Relaxed structures: Sc2CrC2

In Sc2CrC2, one Sc atom in 12 (4-fold site) was replaced by Ti, Nb or Lu. All runs used one cell of 30 atoms, in which the atoms and the lattice relaxed.

Sc2CrC2 (C2/m), relaxed in HSE06:
{"group": "C2/m", "cell": {"a": 10.152, "b": 4.687, "c": 6.226, "beta": 116.55}, "sites": [["C", "4i", 0.0054, 0.5, 0.2793], ["C", "4i", 0.182, 0, 0.1073], ["Cr", "4i", 0.1399, 0.5, 0.6257], ["Sc", "4i", 0.0253, 0, 0.2628], ["Sc", "4i", 0.1771, 0.5, 0.1106]]}

Ti substituting for Sc (4-fold site) in Sc2CrC2 (C2/m), 1 in 12, relaxed in r2SCAN:
30
Lattice="2.7756 0 -5.5405 5.0829 -7.0073 -0.0024 -5.0829 -7.0073 0.0024" pbc="T T T"
C 4.317 -9.352 -4.944
Sc -0.818 -9.336 -4.923
C -0.842 -7.007 -4.925
Sc 4.287 -7.007 -4.894
Sc -0.818 -4.679 -4.923
C 4.317 -4.663 -4.944
Ti -2.757 -7.007 -4.19
Sc 2.306 -9.377 -4.053
Sc 2.306 -4.638 -4.053
C 2.086 -11.776 -4.027
C 2.037 -7.007 -3.962
C 2.086 -2.238 -4.027
Cr 0.309 -11.701 -3.459
Cr 0.309 -2.313 -3.459
Cr 0.273 -7.007 -3.414
Cr 2.481 -11.722 -2.1
Cr 2.481 -7.007 -2.068
Cr 2.481 -2.293 -2.1
C 0.716 -11.675 -1.545
Sc 0.467 -9.355 -1.464
C 0.714 -7.007 -1.52
Sc 5.562 -7.007 -1.523
Sc 0.467 -4.659 -1.464
C 0.716 -2.34 -1.545
C -1.552 -9.338 -0.593
Sc 3.597 -9.331 -0.633
Sc -1.515 -7.007 -0.598
C -1.552 -4.676 -0.593
Sc 3.597 -4.683 -0.633
C 3.574 -7.007 -0.533

Ti substituting for Sc (4-fold site) in Sc2CrC2 (C2/m), 1 in 12, relaxed in PBEsol:
30
Lattice="2.7405 0 -5.4829 5.0396 -6.9364 0.0082 -5.0396 -6.9364 -0.0082" pbc="T T T"
C 4.27 -9.257 -4.903
Sc -0.819 -9.242 -4.875
C -0.845 -6.936 -4.898
Sc -0.819 -4.63 -4.875
C 4.27 -4.616 -4.903
Sc 4.236 -6.936 -4.835
Ti -2.747 -6.936 -4.15
C 2.062 -11.657 -3.994
Sc 2.276 -9.282 -4.006
Sc 2.276 -4.591 -4.006
C 2.062 -2.216 -3.994
C 2.013 -6.936 -3.93
Cr 0.291 -11.585 -3.419
Cr 0.248 -6.936 -3.376
Cr 0.291 -2.288 -3.419
Cr 2.469 -11.606 -2.084
Cr 2.469 -2.267 -2.084
Cr 2.461 -6.936 -2.049
C 0.707 -11.556 -1.521
Sc 0.462 -9.26 -1.454
C 0.7 -6.936 -1.491
Sc 5.515 -6.936 -1.498
Sc 0.462 -4.613 -1.454
C 0.707 -2.316 -1.521
C -1.537 -9.245 -0.575
Sc 3.562 -9.237 -0.624
Sc -1.503 -6.936 -0.598
C -1.537 -4.627 -0.575
Sc 3.562 -4.635 -0.624
C 3.542 -6.936 -0.509

Ti substituting for Sc (4-fold site) in Sc2CrC2 (C2/m), 1 in 12, relaxed in HSE06:
30
Lattice="2.7594 0 -5.5357 5.049 -6.9888 -0.0045 -5.049 -6.9888 0.0045" pbc="T T T"
Sc -0.816 -9.313 -4.922
C 4.295 -9.327 -4.94
C -0.834 -6.989 -4.925
Sc 4.265 -6.989 -4.886
Sc -0.816 -4.665 -4.922
C 4.295 -4.651 -4.94
Ti -2.731 -6.989 -4.203
Sc 2.282 -9.356 -4.06
Sc 2.282 -4.621 -4.06
C 2.069 -11.748 -4.018
C 2.069 -2.23 -4.018
C 2.013 -6.989 -3.944
Cr 0.308 -11.665 -3.458
Cr 0.308 -2.313 -3.458
Cr 0.27 -6.989 -3.409
Cr 2.465 -11.689 -2.097
Cr 2.463 -6.989 -2.059
Cr 2.465 -2.288 -2.097
C 0.72 -11.643 -1.548
C 0.718 -6.989 -1.526
Sc 5.529 -6.989 -1.525
C 0.72 -2.335 -1.548
Sc 0.472 -9.327 -1.45
Sc 0.472 -4.651 -1.45
C -1.546 -9.315 -0.592
Sc 3.58 -9.307 -0.63
Sc -1.511 -6.989 -0.589
C -1.546 -4.663 -0.592
Sc 3.58 -4.671 -0.63
C 3.551 -6.989 -0.536

Nb substituting for Sc (4-fold site) in Sc2CrC2 (C2/m), 1 in 12, relaxed in r2SCAN:
30
Lattice="2.7832 0 -5.5379 5.089 -7.0204 -0.0063 -5.089 -7.0204 0.0063" pbc="T T T"
Sc -0.817 -9.364 -4.922
C 4.327 -9.368 -4.938
C -0.835 -7.02 -4.93
Sc 4.293 -7.02 -4.887
Sc -0.817 -4.677 -4.922
C 4.327 -4.672 -4.938
Sc 2.308 -9.392 -4.055
Nb -2.761 -7.02 -4.138
Sc 2.308 -4.649 -4.055
C 2.102 -11.771 -4.041
C 2.044 -7.02 -3.953
C 2.102 -2.27 -4.041
Cr 0.314 -11.726 -3.456
Cr 0.314 -2.315 -3.456
Cr 0.286 -7.02 -3.405
Cr 2.48 -11.747 -2.104
Cr 2.488 -7.02 -2.062
Cr 2.48 -2.293 -2.104
C 0.711 -11.688 -1.542
Sc 0.469 -9.373 -1.462
C 0.718 -7.02 -1.514
Sc 5.571 -7.02 -1.537
Sc 0.469 -4.668 -1.462
C 0.711 -2.352 -1.542
C -1.558 -9.35 -0.603
Sc 3.608 -9.348 -0.64
Sc -1.523 -7.02 -0.604
C -1.558 -4.69 -0.603
Sc 3.608 -4.693 -0.64
C 3.579 -7.02 -0.51

Nb substituting for Sc (4-fold site) in Sc2CrC2 (C2/m), 1 in 12, relaxed in PBEsol:
30
Lattice="2.7478 0 -5.4822 5.0448 -6.9499 0.0041 -5.0448 -6.9499 -0.0041" pbc="T T T"
Sc -0.816 -9.271 -4.876
C 4.279 -9.274 -4.901
C -0.836 -6.95 -4.907
Sc -0.816 -4.629 -4.876
C 4.279 -4.626 -4.901
Sc 4.242 -6.95 -4.833
Nb -2.749 -6.95 -4.101
C 2.077 -11.651 -4.008
Sc 2.28 -9.295 -4.01
Sc 2.28 -4.605 -4.01
C 2.077 -2.249 -4.008
C 2.021 -6.95 -3.924
Cr 0.296 -11.611 -3.418
Cr 0.261 -6.95 -3.369
Cr 0.296 -2.289 -3.418
Cr 2.467 -11.631 -2.087
Cr 2.467 -2.269 -2.087
Cr 2.468 -6.95 -2.046
C 0.702 -11.571 -1.518
Sc 0.462 -9.277 -1.453
C 0.703 -6.95 -1.487
Sc 5.52 -6.95 -1.512
Sc 0.462 -4.623 -1.453
C 0.702 -2.329 -1.518
C -1.542 -9.259 -0.582
Sc 3.57 -9.256 -0.629
Sc -1.509 -6.95 -0.602
C -1.542 -4.641 -0.582
Sc 3.57 -4.644 -0.629
C 3.547 -6.95 -0.489

Nb substituting for Sc (4-fold site) in Sc2CrC2 (C2/m), 1 in 12, relaxed in HSE06:
30
Lattice="2.7702 0 -5.5349 5.059 -6.9967 -0.0094 -5.059 -6.9967 0.0094" pbc="T T T"
Sc -0.815 -9.334 -4.92
C 4.31 -9.336 -4.931
C -0.823 -6.997 -4.935
Sc 4.277 -6.997 -4.882
Sc -0.815 -4.66 -4.92
C 4.31 -4.657 -4.931
Nb -2.735 -6.997 -4.156
Sc 2.288 -9.369 -4.06
Sc 2.288 -4.625 -4.06
C 2.088 -11.735 -4.037
C 2.088 -2.259 -4.037
C 2.023 -6.997 -3.934
Cr 0.318 -11.68 -3.456
Cr 0.318 -2.314 -3.456
Cr 0.276 -6.997 -3.4
Cr 2.466 -11.704 -2.1
Cr 2.465 -6.997 -2.057
Cr 2.466 -2.29 -2.1
C 0.714 -11.65 -1.544
C 0.719 -6.997 -1.52
Sc 5.545 -6.997 -1.544
C 0.714 -2.344 -1.544
Sc 0.474 -9.34 -1.45
Sc 0.474 -4.654 -1.45
C -1.555 -9.322 -0.606
Sc 3.595 -9.315 -0.636
Sc -1.52 -6.997 -0.593
C -1.555 -4.672 -0.606
Sc 3.595 -4.678 -0.636
C 3.557 -6.997 -0.524

Lu substituting for Sc (4-fold site) in Sc2CrC2 (C2/m), 1 in 12, relaxed in r2SCAN:
30
Lattice="2.8116 0 -5.5855 5.1302 -7.0714 -0.0118 -5.1302 -7.0714 0.0118" pbc="T T T"
Sc -0.801 -9.44 -4.961
C 4.375 -9.423 -4.991
C -0.731 -7.071 -4.988
Sc 4.316 -7.071 -4.981
Sc -0.801 -4.703 -4.961
C 4.375 -4.719 -4.991
Sc 2.35 -9.413 -4.113
Sc 2.35 -4.729 -4.113
C 2.085 -11.739 -4.023
Lu -2.789 -7.071 -4.019
C 2.104 -7.071 -4.041
C 2.085 -2.404 -4.023
Cr 0.317 -11.775 -3.483
Cr 0.34 -7.071 -3.498
Cr 0.317 -2.368 -3.483
Cr 2.483 -11.763 -2.094
Cr 2.491 -7.071 -2.106
Cr 2.483 -2.38 -2.094
C 0.715 -11.781 -1.554
C 0.721 -7.071 -1.567
C 0.715 -2.361 -1.554
Sc 0.462 -9.421 -1.485
Sc 5.585 -7.071 -1.481
Sc 0.462 -4.721 -1.485
C -1.562 -9.428 -0.6
Sc 3.617 -9.434 -0.626
Sc -1.507 -7.071 -0.624
C 3.562 -7.071 -0.616
C -1.562 -4.715 -0.6
Sc 3.617 -4.709 -0.626

Lu substituting for Sc (4-fold site) in Sc2CrC2 (C2/m), 1 in 12, relaxed in PBEsol:
30
Lattice="2.7739 0 -5.5236 5.0845 -7.0011 -0.0001 -5.0845 -7.0011 0.0001" pbc="T T T"
C -0.737 -7.001 -4.955
Sc -0.806 -9.346 -4.908
C 4.322 -9.33 -4.945
Sc 4.268 -7.001 -4.916
Sc -0.806 -4.657 -4.908
C 4.322 -4.672 -4.945
Sc 2.315 -9.319 -4.063
Sc 2.315 -4.683 -4.063
C 2.06 -11.622 -3.99
Lu -2.775 -7.001 -3.981
C 2.079 -7.001 -4.006
C 2.06 -2.38 -3.99
Cr 0.318 -7.001 -3.454
Cr 0.294 -11.656 -3.439
Cr 0.294 -2.347 -3.439
Cr 2.468 -11.644 -2.077
Cr 2.477 -7.001 -2.088
Cr 2.468 -2.358 -2.077
C 0.703 -11.665 -1.526
Sc 0.458 -9.328 -1.473
C 0.709 -7.001 -1.54
Sc 5.535 -7.001 -1.459
Sc 0.458 -4.674 -1.473
C 0.703 -2.338 -1.526
C -1.548 -9.334 -0.583
Sc 3.584 -9.34 -0.617
Sc -1.494 -7.001 -0.626
C 3.53 -7.001 -0.587
C -1.548 -4.668 -0.583
Sc 3.584 -4.663 -0.617

Lu substituting for Sc (4-fold site) in Sc2CrC2 (C2/m), 1 in 12, relaxed in HSE06:
30
Lattice="2.7948 0 -5.5935 5.0942 -7.0604 -0.0145 -5.0942 -7.0604 0.0145" pbc="T T T"
Sc -0.797 -9.426 -4.971
C 4.354 -9.408 -5.002
C -0.717 -7.06 -4.998
Sc 4.285 -7.06 -4.998
Sc -0.797 -4.695 -4.971
C 4.354 -4.713 -5.002
Sc 2.326 -9.396 -4.135
Sc 2.326 -4.725 -4.135
C 2.061 -11.708 -4.023
Lu -2.783 -7.06 -4.016
C 2.083 -7.06 -4.043
C 2.061 -2.413 -4.023
Cr 0.323 -11.754 -3.496
Cr 0.345 -7.06 -3.515
Cr 0.323 -2.367 -3.496
Cr 2.463 -11.74 -2.09
Cr 2.464 -7.06 -2.101
Cr 2.463 -2.38 -2.09
C 0.721 -11.767 -1.563
C 0.725 -7.06 -1.573
C 0.721 -2.354 -1.563
Sc 0.473 -9.408 -1.474
Sc 5.551 -7.06 -1.464
Sc 0.473 -4.713 -1.474
C -1.554 -9.412 -0.599
Sc 3.595 -9.422 -0.623
Sc -1.489 -7.06 -0.619
C 3.527 -7.06 -0.621
C -1.554 -4.709 -0.599
Sc 3.595 -4.699 -0.623
